Crystal record: Cs2AgInBr3Cl3 (Cmcm)

Cs2AgInBr3Cl3 was built from Cs2AgInCl6 (Fm-3m) by replacing 50% of the Cl by Br in an ordered pattern, then rearranging the Ag and In atoms into a pattern of space group Cmcm.

The DFT code relaxed the cell in PBEsol, with the DFT code's soft PAW datasets, plane waves to 420 eV, Gaussian smearing of 0.02 eV. A copy was also relaxed with the machine-learned potential PET-OMAD-S and r2SCAN.

Computing times, on virtual CPUs of a shared Intel Xeon (Granite Rapids) server
Method | k-points | One run
PBEsol | 3×3×2 | 2.6 min on 1 CPU
r2SCAN | 3×3×2 | 39 s on 2 CPUs
PET-OMAD-S | n/a | under 1 s on 1 CPU
One run is the wall time to compute the 20-atom cell from scratch, at fixed geometry with those k-points, plus any analysis of its bands, orbitals and charges, which differs between methods.

The formation energy's elemental references include the Br2 molecule.

data_Cs2AgInBr3Cl3
_symmetry_space_group_name_H-M 'Cmcm'
_symmetry_Int_Tables_number 63
_cell_length_a 10.927
_cell_length_b 10.758
_cell_length_c 10.385
_cell_angle_alpha 90
_cell_angle_beta 90
_cell_angle_gamma 90
loop_
_atom_site_label
_atom_site_fract_x
_atom_site_fract_y
_atom_site_fract_z
Br1 0 0.7429 0.25
Cl1 0 0 0
Cl2 0 0.5 0
Cl3 0 0.2643 0.25
Br2 0.2422 0.4976 0.25
Ag1 0 0.0079 0.25
In1 0 0.4972 0.25
Cs1 0.25 0.25 0

Property | PBEsol | PET-OMAD-S | r2SCAN
Band gap (eV) | 0.00 | n/a | 0.56
Formation energy (eV/atom) | −1.352 | −1.337 | −1.563
Volume per atom (Å³) | 30.52 | 30.46 | 31.86
Bulk modulus (GPa) | 25 | 27 | n/a
Harmonic-mean electron mass (m_e) | n/a | n/a | 0.291
Harmonic-mean hole mass (m_e) | n/a | n/a | 0.67

It has no band gap in PBEsol.

At 0 K, PBEsol finds it unstable, with imaginary vibration at the zone centre (down to 29i cm⁻¹). In PBEsol another ordering, of space group Fmm2, lies 16 meV/atom lower.